Relaxed structures: Ba2YBiO6

The Y and Bi atoms of Ba2YBiO6 were arranged in different patterns on the sites that they share. All patterns used one cell of 20 atoms with 4 of these sites, and the atoms and the lattice relaxed.

Ba2YBiO6 (P4/mmm), P4/mmm order with 67% unlike pairs, relaxed in PBEsol (VASP):
{"group": "P4/mmm", "cell": {"a": 6.038, "c": 4.336}, "sites": [["Ba", "2e", 0, 0.5, 0.5], ["Bi", "1c", 0.5, 0.5, 0], ["O", "1b", 0, 0, 0.5], ["O", "1d", 0.5, 0.5, 0.5], ["O", "4j", 0.2588, 0.2588, 0], ["Y", "1a", 0, 0, 0]]}

Ba2YBiO6 (P4/mmm), P4/mmm order with 33% unlike pairs, relaxed in PBEsol (VASP):
{"group": "P4/mmm", "cell": {"a": 4.322, "c": 8.526}, "sites": [["Ba", "2g", 0, 0, 0.2679], ["Bi", "1c", 0.5, 0.5, 0], ["O", "2e", 0, 0.5, 0.5], ["O", "2f", 0, 0.5, 0], ["O", "2h", 0.5, 0.5, 0.2393], ["Y", "1d", 0.5, 0.5, 0.5]]}
